Orthorhombic Sc3Ga from first principles

Sc3Ga was derived from Sc3Ga (P63/mmc) by relaxing it anew from a structure of space group Immm.

We optimised the atoms and lattice with plane-wave r2SCAN in VASP, keeping the symmetry. We then ran the hybrid HSE06 (VASP) on the result. For comparison we relaxed it with PBEsol (VASP) and the machine-learned potential SevenNet-0.

Computing times, on virtual CPUs of a shared Intel Xeon server
Method | k-points | One run
r2SCAN (VASP) | 11×11×11 | not given
r2SCAN (GPAW) | 11×11×11 | 5.3 min on 8 CPUs
PBEsol (VASP) | 11×11×11 | not given
TPSS (VASP) | 11×11×11 | not given
rMS-RPBEl (VASP) | 11×11×11 | not given
HSE06 (VASP) | 10×10×10 | not given
SevenNet-0 | n/a | under 1 s on 1 CPU
One run is the wall time to compute the 4-atom cell from scratch, at fixed geometry with those k-points, plus any analysis of its bands, orbitals and charges, which differs between methods. HSE06 (VASP) takes its exact exchange from every second k-point along each axis.

The Fermi velocity is from interpolated bands, which at times puts it 10 to 20% too low. HSE06 tends to make a metal's bands too wide and its moments too large, so a GGA is often nearer to measurement. The density of states is a broadened average over interpolated bands, and can be 20% or more from the value at the Fermi level itself.

data_Sc3Ga
_symmetry_space_group_name_H-M 'Immm'
_symmetry_Int_Tables_number 71
_cell_length_a 3.509
_cell_length_b 4.781
_cell_length_c 10.324
_cell_angle_alpha 90
_cell_angle_beta 90
_cell_angle_gamma 90
loop_
_atom_site_label
_atom_site_fract_x
_atom_site_fract_y
_atom_site_fract_z
Sc1 0 0 0
Sc2 0 0.5 0.2172
Ga1 0 0 0.5

Property | r2SCAN | HSE06 | PBEsol | SevenNet-0
Formation energy (eV/atom) | −0.383 | n/a | −0.354 | −0.356
Volume per atom (Å³) | 21.65 | n/a | 20.85 | 21.63
Bulk modulus (GPa) | n/a | n/a | n/a | 62
Density of states at E_F (states/eV per atom) | 0.83 | 0.61 | 0.89 | n/a
Mean Fermi velocity (10⁵ m/s) | 3.0 | 3.9 | 2.7 | n/a

It has no band gap in r2SCAN, and the states at the Fermi level are mainly Sc d. It has none in HSE06 either.

At 0 K, SevenNet-0 finds no imaginary vibration in a supercell of 64 atoms.